Relaxed structures: SrRh2O6

In SrRh2O6, one Rh atom in 6 was replaced by Ni, Ru or Pt. All runs used one cell of 27 atoms, in which the atoms and the lattice relaxed.

Ni substituting for Rh in SrRh2O6 (P-31m), 1 in 6, spin-polarized, relaxed in PBEsol:
{"group": "R32", "cell": {"a": 8.88, "c": 15.626}, "sites": [["Ni", "3b", 0, 0, 0.5], ["O", "18f", 0.0677, 0.2035, 0.9014], ["O", "18f", 0.0819, 0.1971, 0.5672], ["O", "18f", 0.0844, 0.2111, 0.2339], ["Rh", "6c", 0, 0, 0.1674], ["Rh", "9e", 0, 0.321, 0.5], ["Sr", "9d", 0, 0.6752, 0]]}

Ni substituting for Rh in SrRh2O6 (P-31m), 1 in 6, spin-polarized, relaxed in r2SCAN (doubtful):
{"group": "R32", "cell": {"a": 8.882, "c": 15.915}, "sites": [["Ni", "3a", 0, 0, 0], ["O", "18f", 0.0731, 0.2043, 0.4003], ["O", "18f", 0.0836, 0.1979, 0.0659], ["O", "18f", 0.0842, 0.2119, 0.7335], ["Rh", "6c", 0, 0, 0.3336], ["Rh", "9d", 0, 0.3193, 0], ["Sr", "9e", 0, 0.6731, 0.5]]}

Ru substituting for Rh in SrRh2O6 (P-31m), 1 in 6, spin-polarized, relaxed in PBEsol:
{"group": "R32", "cell": {"a": 9.016, "c": 15.419}, "sites": [["O", "18f", 0.0755, 0.2017, 0.0672], ["O", "18f", 0.0756, 0.2049, 0.4029], ["O", "18f", 0.0773, 0.2045, 0.7354], ["Rh", "6c", 0, 0, 0.3337], ["Rh", "9d", 0, 0.3357, 0], ["Ru", "3a", 0, 0, 0], ["Sr", "9e", 0, 0.6676, 0.5]]}

Pt substituting for Rh in SrRh2O6 (P-31m), 1 in 6, spin-polarized, relaxed in PBEsol:
{"group": "R32", "cell": {"a": 9.011, "c": 15.569}, "sites": [["O", "18f", 0.077, 0.206, 0.2354], ["O", "18f", 0.0778, 0.2046, 0.9005], ["O", "18f", 0.0837, 0.2101, 0.5683], ["Pt", "3b", 0, 0, 0.5], ["Rh", "6c", 0, 0, 0.1678], ["Rh", "9e", 0, 0.3343, 0.5], ["Sr", "9d", 0, 0.6676, 0]]}

Pt substituting for Rh in SrRh2O6 (P-31m), 1 in 6, spin-polarized, relaxed in r2SCAN (doubtful):
{"group": "R32", "cell": {"a": 8.987, "c": 16.037}, "sites": [["O", "18f", 0.0783, 0.2076, 0.7351], ["O", "18f", 0.0894, 0.2151, 0.0655], ["O", "18f", 0.09, 0.2081, 0.3976], ["Pt", "3a", 0, 0, 0], ["Rh", "6c", 0, 0, 0.3324], ["Rh", "9d", 0, 0.3348, 0], ["Sr", "9e", 0, 0.663, 0.5]]}

Pt substituting for Rh in SrRh2O6 (P-31m), 1 in 6, spin-polarized, relaxed in HISS (doubtful):
{"group": "R32", "cell": {"a": 8.885, "c": 16.089}, "sites": [["O", "18f", 0.0745, 0.208, 0.7336], ["O", "18f", 0.0902, 0.2057, 0.3977], ["O", "18f", 0.0915, 0.2184, 0.0636], ["Pt", "3a", 0, 0, 0], ["Rh", "6c", 0, 0, 0.335], ["Rh", "9d", 0, 0.332, 0], ["Sr", "9e", 0, 0.6584, 0.5]]}

Pt substituting for Rh in SrRh2O6 (P-31m), 1 in 6, spin-polarized, relaxed in HSE06 (doubtful):
{"group": "R32", "cell": {"a": 8.934, "c": 16.123}, "sites": [["O", "18f", 0.0757, 0.208, 0.2344], ["O", "18f", 0.0897, 0.2065, 0.8973], ["O", "18f", 0.0914, 0.2175, 0.564], ["Pt", "3b", 0, 0, 0.5], ["Rh", "6c", 0, 0, 0.1664], ["Rh", "9e", 0, 0.3332, 0.5], ["Sr", "9d", 0, 0.6615, 0]]}
